Magnetic moments of MgZn3Fe8O16 (P-4m2)

The starting structure is that of MnZn3Fe8O16 (P-4m2), with Mn replaced by Mg.

Method
VASP relaxed the atoms and the lattice in PBE+U, with PBE PAW potentials (O, Mg, Fe_pv, Zn), a 520 eV cutoff, Gaussian smearing of 0.05 eV, U = 5.3 eV on Fe d and 4×4×3 k-points along the computed cell's own vectors. r2SCAN was run once at that geometry, with no U, from the same starting spins. The spins are collinear and spin–orbit coupling is left out, so no moment has an orbital part. An atom's moment is the part within a sphere round it, so the atoms' moments needn't add up to the cell's. In a test, such moments on V to Ni lay typically 0.2 to 0.4 μB from measured ordered moments. In a test, a search of spin orders like the one below ended with antiparallel spins for three in four known antiferromagnets, and with parallel ones for seven in eight ferromagnets.

Computing times, on virtual CPUs of a shared Intel Xeon server
Method | k-points | Work | Runs | Total CPU time
PBE+U (VASP) | 4×4×3 | 1 cell of 28 atoms, relaxed | 6 | 3.6 h
r2SCAN (VASP) | 4×4×3 | 1 cell of 28 atoms, fixed geometry | 1 | 97 min
A total includes any relaxation, mostly from another method's geometry, and further runs for band edges, spin states, other properties or references, whose cells and meshes can differ.

The PBE+U formation energy is against the pure elements, each relaxed by the same method but with no U on Fe. It includes the fitted corrections of Wang et al. (2021) that the Materials Project uses: −0.687 eV for each O and −2.256 eV for each Fe. In a test on known compounds, such values lay typically 0.05 eV per atom from measured enthalpies, and over 0.18 in one case of ten. It doesn't show whether the crystal is stable against other compounds.

Results
Property | Method and value
Net spin moment of the 28-atom cell | PBE+U gives 0.00 μB, r2SCAN gives 0.00 μB
Formation energy | PBE+U gives −1.843 eV/atom
Volume | PBE+U gives 11.11 Å³ per atom

In PBE+U the state given has antiparallel spins that cancel, and a gap at the computed k-points. Its spins started with sizes of 5 μB on Fe. The crystal was first relaxed from a start with parallel spins, and two other patterns of signs were then tried at that geometry. The lower lay 11 meV per atom of Fe below the first state, so it was relaxed in its turn and is the one given. The first had parallel spins, with a net moment of 40.00 μB for this cell. An order that wasn't tried may lie lower. The relaxation kept the symmetry of the atoms and their starting spins. Any distortions of under 0.02 Å were then averaged out.

Structure
The crystal is tetragonal (P-4m2). Its 28-atom cell in extended XYZ format, in Å:
28
Lattice="6.0273 0 0 0 6.0273 0 0 0 8.566" pbc="T T T"
O 3.014 1.634 5.257
O 0 4.645 0.974
O 1.634 3.014 3.309
O 4.645 0 7.592
O 4.393 3.014 3.309
O 1.383 0 7.592
O 3.014 4.393 5.257
O 0 1.383 0.974
O 3.014 1.384 1.166
O 0 4.395 5.447
O 4.395 0 3.119
O 1.384 3.014 7.4
O 1.632 0 3.119
O 4.643 3.014 7.4
O 3.014 4.643 1.166
O 0 1.632 5.447
Mg 3.014 3.014 0
Fe 3.014 4.522 3.209
Fe 0 1.511 7.492
Fe 1.511 0 1.074
Fe 4.522 3.014 5.357
Fe 4.516 0 1.074
Fe 1.505 3.014 5.357
Fe 3.014 1.505 3.209
Fe 0 4.516 7.492
Zn 0 0 4.283
Zn 3.014 0 6.416
Zn 0 3.014 2.15

Spin moments in μB, in the same order of atoms:
PBE+U: −0.08 −0.08 0.08 0.08 0.08 0.08 −0.08 −0.08 −0.09 −0.08 0.08 0.09 0.08 0.09 −0.09 −0.08 0.00 4.29 4.30 −4.30 −4.29 −4.30 −4.29 4.29 4.30 0.00 0.00 0.00
r2SCAN: −0.10 −0.10 0.10 0.10 0.10 0.10 −0.10 −0.10 −0.11 −0.10 0.10 0.10 0.10 0.10 −0.11 −0.10 0.00 4.12 4.12 −4.12 −4.12 −4.12 −4.12 4.12 4.12 0.00 0.00 0.00